Relaxed structures: MgZn2O3

Biaxial strain was applied to MgZn2O3 in the (110) plane. Positive strain is tensile. Indices refer to the conventional cell of the ordered crystal (I-4m2). On the cubic axes of the simpler crystal in which Mg and Zn aren't told apart, (110) is of the type {100}. The atoms and the rest of the lattice relaxed, so that the only stress is the imposed one.

MgZn2O3 (I-4m2), relaxed in r2SCAN (VASP):
{"group": "I-4m2", "cell": {"a": 3.236, "c": 13.562}, "sites": [["Mg", "2b", 0, 0, 0.5], ["O", "2c", 0, 0.5, 0.25], ["O", "4f", 0, 0.5, 0.5818], ["Zn", "4e", 0, 0, 0.1661]]}

MgZn2O3 (I-4m2), relaxed in PBEsol+D3 (SIESTA):
{"group": "I-4m2", "cell": {"a": 3.253, "c": 13.343}, "sites": [["Mg", "2b", 0, 0, 0.5], ["O", "2c", 0, 0.5, 0.25], ["O", "4f", 0, 0.5, 0.5828], ["Zn", "4e", 0, 0, 0.1668]]}

MgZn2O3 (I-4m2), -0.75% biaxial strain in the (110) plane, relaxed in r2SCAN (VASP):
{"group": "F222", "cell": {"a": 4.543, "b": 4.627, "c": 13.457}, "sites": [["Mg", "4b", 0, 0, 0.5], ["O", "4d", 0.25, 0.25, 0.75], ["O", "8h", 0.25, 0.25, 0.0817], ["Zn", "8g", 0, 0, 0.1661]]}

MgZn2O3 (I-4m2), -0.75% biaxial strain in the (110) plane, relaxed in PBEsol (VASP):
{"group": "F222", "cell": {"a": 4.55, "b": 4.636, "c": 13.424}, "sites": [["Mg", "4b", 0, 0, 0.5], ["O", "4d", 0.25, 0.25, 0.75], ["O", "8h", 0.25, 0.25, 0.0823], ["Zn", "8g", 0, 0, 0.1663]]}

MgZn2O3 (I-4m2), -0.75% biaxial strain in the (110) plane, relaxed in PBEsol+D3 (SIESTA):
{"group": "F222", "cell": {"a": 4.567, "b": 4.659, "c": 13.234}, "sites": [["Mg", "4b", 0, 0, 0.5], ["O", "4d", 0.25, 0.25, 0.75], ["O", "8h", 0.25, 0.25, 0.0828], ["Zn", "8g", 0, 0, 0.1667]]}

MgZn2O3 (I-4m2), -1.5% biaxial strain in the (110) plane, relaxed in r2SCAN (VASP):
{"group": "F222", "cell": {"a": 4.508, "b": 4.676, "c": 13.356}, "sites": [["Mg", "4b", 0, 0, 0.5], ["O", "4d", 0.25, 0.25, 0.75], ["O", "8h", 0.25, 0.25, 0.0817], ["Zn", "8g", 0, 0, 0.1661]]}

MgZn2O3 (I-4m2), -1.5% biaxial strain in the (110) plane, relaxed in PBEsol (VASP):
{"group": "F222", "cell": {"a": 4.516, "b": 4.685, "c": 13.323}, "sites": [["Mg", "4b", 0, 0, 0.5], ["O", "4d", 0.25, 0.25, 0.75], ["O", "8h", 0.25, 0.25, 0.0823], ["Zn", "8g", 0, 0, 0.1663]]}

MgZn2O3 (I-4m2), -1.5% biaxial strain in the (110) plane, relaxed in PBEsol+D3 (SIESTA):
{"group": "F222", "cell": {"a": 4.533, "b": 4.713, "c": 13.134}, "sites": [["Mg", "4b", 0, 0, 0.5], ["O", "4d", 0.25, 0.25, 0.75], ["O", "8h", 0.25, 0.25, 0.0827], ["Zn", "8g", 0, 0, 0.1665]]}

MgZn2O3 (I-4m2), -2.25% biaxial strain in the (110) plane, relaxed in r2SCAN (VASP):
{"group": "F222", "cell": {"a": 4.474, "b": 4.724, "c": 13.254}, "sites": [["Mg", "4b", 0, 0, 0.5], ["O", "4d", 0.25, 0.25, 0.75], ["O", "8h", 0.25, 0.25, 0.0817], ["Zn", "8g", 0, 0, 0.166]]}

MgZn2O3 (I-4m2), -2.25% biaxial strain in the (110) plane, relaxed in PBEsol (VASP):
{"group": "F222", "cell": {"a": 4.482, "b": 4.733, "c": 13.221}, "sites": [["Mg", "4b", 0, 0, 0.5], ["O", "4d", 0.25, 0.25, 0.75], ["O", "8h", 0.25, 0.25, 0.0823], ["Zn", "8g", 0, 0, 0.1663]]}

MgZn2O3 (I-4m2), -2.25% biaxial strain in the (110) plane, relaxed in PBEsol+D3 (SIESTA):
{"group": "F222", "cell": {"a": 4.498, "b": 4.766, "c": 13.034}, "sites": [["Mg", "4b", 0, 0, 0.5], ["O", "4d", 0.25, 0.25, 0.75], ["O", "8h", 0.25, 0.25, 0.0828], ["Zn", "8g", 0, 0, 0.1667]]}

MgZn2O3 (I-4m2), -2.25% biaxial strain in the (110) plane, other dimensions held, relaxed in r2SCAN (VASP):
{"group": "F222", "cell": {"a": 4.474, "b": 4.577, "c": 13.254}, "sites": [["Mg", "4b", 0, 0, 0.5], ["O", "4d", 0.25, 0.25, 0.75], ["O", "8h", 0.25, 0.25, 0.0815], ["Zn", "8g", 0, 0, 0.1659]]}

MgZn2O3 (I-4m2), -2.25% biaxial strain in the (110) plane, other dimensions held, relaxed in PBEsol (VASP):
{"group": "F222", "cell": {"a": 4.482, "b": 4.585, "c": 13.221}, "sites": [["Mg", "4b", 0, 0, 0.5], ["O", "4d", 0.25, 0.25, 0.75], ["O", "8h", 0.25, 0.25, 0.0821], ["Zn", "8g", 0, 0, 0.1661]]}

MgZn2O3 (I-4m2), -2.25% biaxial strain in the (110) plane, other dimensions held, relaxed in PBEsol+D3 (SIESTA):
{"group": "F222", "cell": {"a": 4.498, "b": 4.602, "c": 13.034}, "sites": [["Mg", "4b", 0, 0, 0.5], ["O", "4d", 0.25, 0.25, 0.75], ["O", "8h", 0.25, 0.25, 0.0824], ["Zn", "8g", 0, 0, 0.1664]]}
